Relaxed structures: MgGeN2

One point defect at a time was put into MgGeN2: N vacancy (next to 3 Ge and 1 Mg); Mg vacancy; Mg-on-Ge antisite. The perfect cell has 36 atoms. Its lattice was held, and the atoms relaxed.

A neutral N vacancy (next to 3 Ge and 1 Mg) in MgGeN2 (P3m1), 36-atom cell, relaxed in PBEsol (VASP):
{"group": "R3m", "cell": {"a": 9.627, "c": 16.108}, "sites": [["Ge", "9b", 0.1102, 0.5551, 0.3833], ["Ge", "9b", 0.1105, 0.221, 0.38], ["Ge", "9b", 0.1108, 0.5554, 0.7114], ["Mg", "3a", 0, 0, 0.2246], ["Mg", "3a", 0, 0, 0.5604], ["Mg", "3a", 0, 0, 0.8911], ["Mg", "18c", 0.0001, 0.3353, 0.8922], ["N", "3a", 0, 0, 0.0904], ["N", "3a", 0, 0, 0.4267], ["N", "9b", 0.1101, 0.555, 0.2734], ["N", "9b", 0.1106, 0.2211, 0.2708], ["N", "9b", 0.1109, 0.2218, 0.9347], ["N", "18c", 0.0051, 0.3339, 0.0923]]}

A neutral Mg vacancy in MgGeN2 (P3m1), 36-atom cell, spin-polarized, relaxed in PBEsol (VASP):
{"group": "R3m", "cell": {"a": 9.627, "c": 16.108}, "sites": [["Ge", "9b", 0.1085, 0.217, 0.3795], ["Ge", "9b", 0.11, 0.555, 0.7128], ["Ge", "9b", 0.1101, 0.2201, 0.7163], ["Mg", "3a", 0, 0, 0.2256], ["Mg", "3a", 0, 0, 0.8941], ["Mg", "18c", 0.0069, 0.3369, 0.2247], ["N", "3a", 0, 0, 0.0911], ["N", "3a", 0, 0, 0.4219], ["N", "3a", 0, 0, 0.7618], ["N", "9b", 0.1084, 0.2168, 0.6064], ["N", "9b", 0.1085, 0.5543, 0.6027], ["N", "9b", 0.1111, 0.2221, 0.2701], ["N", "18c", 0.0009, 0.3338, 0.0924]]}

A neutral Mg-on-Ge antisite in MgGeN2 (P3m1), 36-atom cell, relaxed in PBEsol (VASP):
{"group": "R3m", "cell": {"a": 9.627, "c": 16.108}, "sites": [["Ge", "3a", 0, 0, 0.1573], ["Ge", "3a", 0, 0, 0.4929], ["Ge", "18c", 0.0009, 0.3386, 0.1596], ["Mg", "3a", 0, 0, 0.8332], ["Mg", "9b", 0.2205, 0.4411, 0.6693], ["Mg", "9b", 0.2213, 0.1107, 0.3355], ["Mg", "9b", 0.2222, 0.1111, 0.6664], ["N", "3a", 0, 0, 0.0469], ["N", "3a", 0, 0, 0.3826], ["N", "3a", 0, 0, 0.7098], ["N", "9b", 0.2119, 0.4238, 0.5401], ["N", "9b", 0.2213, 0.4425, 0.2016], ["N", "9b", 0.2218, 0.4437, 0.8693], ["N", "18c", 0.0001, 0.3344, 0.0489]]}
